Relaxed structures: CaAl2HfO6

The Ca and Hf atoms of CaAl2HfO6 were arranged in different patterns on the sites that they share. All patterns used one cell of 20 atoms with 4 of these sites, and the atoms and the lattice relaxed.

CaAl2HfO6 (Pmma), Pmma order with 33% unlike pairs, unstable to distortion according to a learned potential, relaxed in PBEsol (VASP):
{"group": "Pmma", "cell": {"a": 5.133, "b": 7.412, "c": 5.117}, "sites": [["Al", "4k", 0.25, 0.2432, 0.7449], ["Ca", "2e", 0.25, 0, 0.2761], ["Hf", "2f", 0.25, 0.5, 0.2379], ["O", "2e", 0.25, 0, 0.838], ["O", "2f", 0.25, 0.5, 0.6365], ["O", "4g", 0, 0.3265, 0], ["O", "4h", 0, 0.218, 0.5]]}
